Hexagonal BaFe9P5 from first principles

The starting structure is that of BaNi9P5 (P63/mmc), with Ni replaced by Fe.

VASP relaxed the atoms and the lattice in PBE, with PBE PAW potentials (P, Fe_pv, Ba_sv_GW), a 520 eV cutoff, Gaussian smearing of 0.1 eV and 5×5×3 k-points along the computed cell's own vectors. The spins are collinear and spin–orbit coupling is left out, so no moment has an orbital part. An atom's moment is the part within a sphere round it, so the atoms' moments needn't add up to the cell's. In a test, such moments on V to Ni lay typically 0.2 to 0.4 μB from measured ordered moments.

Computing times, on virtual CPUs of a shared Intel Xeon server
Method | k-points | Work | Runs | Total CPU time
PBE (VASP) | 5×5×3 | 1 cell of 30 atoms, relaxed | 4 | 3.7 h
A total includes any relaxation, mostly from another method's geometry, and further runs for band edges, spin states, other properties or references, whose cells and meshes can differ.

The PBE formation energy is against the pure elements, each relaxed by the same method, and has no fitted corrections. In a test on known compounds, such values lay typically 0.05 eV per atom from measured enthalpies, and over 0.18 in one case of ten. It doesn't show whether the crystal is stable against other compounds.

The crystal is hexagonal (P63/mmc). Its 30-atom cell in JSON:
{"lattice_angstrom": [[6.738, 0.0, 0.0], [-3.369, 5.8353, 0.0], [0.0, 0.0, 10.0866]], "species": ["P", "P", "P", "P", "P", "P", "P", "P", "P", "P", "Fe", "Fe", "Fe", "Fe", "Fe", "Fe", "Fe", "Fe", "Fe", "Fe", "Fe", "Fe", "Fe", "Fe", "Fe", "Fe", "Fe", "Fe", "Ba", "Ba"], "fractional": [[0.3269, 0.1635, 0.25], [0.1635, 0.3269, 0.75], [0.8365, 0.6731, 0.25], [0.6731, 0.8365, 0.75], [0.6667, 0.3333, 0.9267], [0.3333, 0.6667, 0.4267], [0.3333, 0.6667, 0.0733], [0.6667, 0.3333, 0.5733], [0.1635, 0.8365, 0.75], [0.8365, 0.1635, 0.25], [0.9196, 0.4598, 0.3899], [0.4598, 0.5402, 0.6101], [0.0804, 0.5402, 0.6101], [0.5402, 0.4598, 0.1101], [0.4095, 0.2047, 0.75], [0.2047, 0.4095, 0.25], [0.2047, 0.7953, 0.25], [0.7953, 0.2047, 0.75], [0.7953, 0.5905, 0.75], [0.5905, 0.7953, 0.25], [0.9196, 0.4598, 0.1101], [0.4598, 0.9196, 0.8899], [0.4598, 0.5402, 0.8899], [0.5402, 0.4598, 0.3899], [0.5402, 0.0804, 0.3899], [0.0804, 0.5402, 0.8899], [0.4598, 0.9196, 0.6101], [0.5402, 0.0804, 0.1101], [0.0, 0.0, 0.0], [0.0, 0.0, 0.5]]}

Spin moments in μB, in the same order of atoms:
PBE: −0.06 −0.06 −0.06 −0.06 −0.05 −0.05 −0.05 −0.05 −0.06 −0.06 1.56 1.56 1.56 1.56 0.39 0.39 0.39 0.39 0.39 0.39 1.56 1.56 1.56 1.56 1.56 1.56 1.56 1.56 −0.01 −0.01

Net spin moment of the 30-atom cell: PBE gives 20.21 μB
Formation energy: PBE gives −0.533 eV/atom
Volume: PBE gives 13.22 Å³ per atom

In PBE the state given has parallel spins, and no gap or one of under 0.1 eV. Its spins started with sizes of 3 μB on Fe. The crystal was relaxed from a start with parallel spins. No other order was tried, so the true one is left open. The relaxation kept the symmetry of the atoms and their starting spins. Any distortions of under 0.02 Å were then averaged out.